Relaxed structures: Pd7Al

Biaxial strain was applied to Pd7Al in the (001) plane. Positive strain is tensile. The atoms and the rest of the lattice relaxed, so that the only stress is the imposed one.

Pd7Al (I4/mmm), -1.6% biaxial strain in the (001) plane, relaxed in r2SCAN (VASP):
{"group": "I4/mmm", "cell": {"a": 3.826, "c": 15.95}, "sites": [["Al", "2b", 0, 0, 0.5], ["Pd", "2a", 0, 0, 0], ["Pd", "4e", 0, 0, 0.249], ["Pd", "8g", 0, 0.5, 0.1211]]}

Pd7Al (I4/mmm), -1.6% biaxial strain in the (001) plane, relaxed in PBEsol (VASP):
{"group": "I4/mmm", "cell": {"a": 3.796, "c": 15.789}, "sites": [["Al", "2b", 0, 0, 0.5], ["Pd", "2a", 0, 0, 0], ["Pd", "4e", 0, 0, 0.2489], ["Pd", "8g", 0, 0.5, 0.122]]}

Pd7Al (I4/mmm), -0.8% biaxial strain in the (001) plane, relaxed in r2SCAN (VASP):
{"group": "I4/mmm", "cell": {"a": 3.857, "c": 15.775}, "sites": [["Al", "2b", 0, 0, 0.5], ["Pd", "2a", 0, 0, 0], ["Pd", "4e", 0, 0, 0.249], ["Pd", "8g", 0, 0.5, 0.121]]}

Pd7Al (I4/mmm), -0.8% biaxial strain in the (001) plane, relaxed in PBEsol (VASP):
{"group": "I4/mmm", "cell": {"a": 3.827, "c": 15.616}, "sites": [["Al", "2b", 0, 0, 0.5], ["Pd", "2a", 0, 0, 0], ["Pd", "4e", 0, 0, 0.2489], ["Pd", "8g", 0, 0.5, 0.1218]]}

Pd7Al (I4/mmm), +0.8% biaxial strain in the (001) plane, relaxed in r2SCAN (VASP):
{"group": "I4/mmm", "cell": {"a": 3.919, "c": 15.409}, "sites": [["Al", "2b", 0, 0, 0.5], ["Pd", "2a", 0, 0, 0], ["Pd", "4e", 0, 0, 0.2489], ["Pd", "8g", 0, 0.5, 0.1206]]}

Pd7Al (I4/mmm), +0.8% biaxial strain in the (001) plane, relaxed in PBEsol (VASP):
{"group": "I4/mmm", "cell": {"a": 3.889, "c": 15.263}, "sites": [["Al", "2b", 0, 0, 0.5], ["Pd", "2a", 0, 0, 0], ["Pd", "4e", 0, 0, 0.2488], ["Pd", "8g", 0, 0.5, 0.1215]]}

Pd7Al (I4/mmm), +1.6% biaxial strain in the (001) plane, relaxed in r2SCAN (VASP):
{"group": "I4/mmm", "cell": {"a": 3.95, "c": 15.217}, "sites": [["Al", "2b", 0, 0, 0.5], ["Pd", "2a", 0, 0, 0], ["Pd", "4e", 0, 0, 0.2488], ["Pd", "8g", 0, 0.5, 0.1205]]}

Pd7Al (I4/mmm), +1.6% biaxial strain in the (001) plane, relaxed in PBEsol (VASP):
{"group": "I4/mmm", "cell": {"a": 3.92, "c": 15.081}, "sites": [["Al", "2b", 0, 0, 0.5], ["Pd", "2a", 0, 0, 0], ["Pd", "4e", 0, 0, 0.2488], ["Pd", "8g", 0, 0.5, 0.1214]]}

Pd7Al (I4/mmm), +1.6% biaxial strain in the (001) plane, other dimensions held, relaxed in r2SCAN (VASP):
{"group": "I4/mmm", "cell": {"a": 3.95, "c": 15.595}, "sites": [["Al", "2b", 0, 0, 0.5], ["Pd", "2a", 0, 0, 0], ["Pd", "4e", 0, 0, 0.2489], ["Pd", "8g", 0, 0.5, 0.1205]]}

Pd7Al (I4/mmm), +1.6% biaxial strain in the (001) plane, other dimensions held, relaxed in PBEsol (VASP):
{"group": "I4/mmm", "cell": {"a": 3.92, "c": 15.441}, "sites": [["Al", "2b", 0, 0, 0.5], ["Pd", "2a", 0, 0, 0], ["Pd", "4e", 0, 0, 0.2488], ["Pd", "8g", 0, 0.5, 0.1215]]}
